Relaxed structures: InSbSnS

In InSbSnS, a fraction x of the Sb atoms was replaced by As. Every composition used one cell of 16 atoms with 4 of these sites, and the atoms and the lattice relaxed.

InSbSnS (R3m), relaxed in PBEsol (VASP):
{"group": "R3m", "cell": {"a": 4.76, "c": 18.205}, "sites": [["In", "3a", 0, 0, 0.0003], ["S", "3a", 0, 0, 0.8599], ["Sb", "3a", 0, 0, 0.375], ["Sn", "3a", 0, 0, 0.535]]}

In4Sb3AsSn4S4 (R3m), relaxed in PBEsol (VASP):
{"group": "R3m", "cell": {"a": 9.457, "c": 17.925}, "sites": [["As", "3a", 0, 0, 0.6237], ["In", "3a", 0, 0, 0.9976], ["In", "9b", 0.1736, 0.3472, 0.3314], ["S", "3a", 0, 0, 0.1406], ["S", "9b", 0.1678, 0.3356, 0.4744], ["Sb", "9b", 0.1677, 0.3355, 0.9593], ["Sn", "3a", 0, 0, 0.4683], ["Sn", "9b", 0.1673, 0.3345, 0.7979]]}

In2SbAsSn2S2 (Pm), relaxed in r2SCAN (VASP):
{"group": "Pm", "cell": {"a": 6.621, "b": 4.72, "c": 8.124, "beta": 113.28}, "sites": [["As", "1b", 0.75, 0.5, 0.8757], ["In", "1a", 0.9796, 0, 0.9902], ["In", "1b", 0.5052, 0.5, 0.5166], ["S", "1a", 0.2759, 0, 0.8588], ["S", "1b", 0.7798, 0.5, 0.3642], ["Sb", "1a", 0.25, 0, 0.3723], ["Sn", "1a", 0.9328, 0, 0.5333], ["Sn", "1b", 0.4455, 0.5, 0.0296]]}

In2SbAsSn2S2 (Pm), relaxed in PBEsol (VASP):
{"group": "Pm", "cell": {"a": 6.489, "b": 4.684, "c": 7.992, "beta": 112.36}, "sites": [["As", "1b", 0.7491, 0.5, 0.8771], ["In", "1a", 0.9775, 0, 0.9886], ["In", "1b", 0.5058, 0.5, 0.5183], ["S", "1a", 0.2823, 0, 0.8564], ["S", "1b", 0.7856, 0.5, 0.3608], ["Sb", "1a", 0.2524, 0, 0.3694], ["Sn", "1a", 0.929, 0, 0.535], ["Sn", "1b", 0.4371, 0.5, 0.035]]}

In4SbAs3Sn4S4 (R3m), relaxed in PBEsol (VASP):
{"group": "R3m", "cell": {"a": 9.328, "c": 17.376}, "sites": [["As", "9b", 0.0015, 0.5007, 0.125], ["In", "3a", 0, 0, 0.4941], ["In", "9b", 0.0149, 0.5075, 0.4943], ["S", "3a", 0, 0, 0.6424], ["S", "9b", 0.0019, 0.501, 0.6426], ["Sb", "3a", 0, 0, 0.1298], ["Sn", "3a", 0, 0, 0.9653], ["Sn", "9b", 0.0014, 0.5007, 0.9672]]}

InAsSnS (R3m), relaxed in PBEsol (VASP):
{"group": "R3m", "cell": {"a": 4.632, "c": 17.127}, "sites": [["As", "3a", 0, 0, 0.3733], ["In", "3a", 0, 0, 0.0077], ["S", "3a", 0, 0, 0.8568], ["Sn", "3a", 0, 0, 0.5324]]}
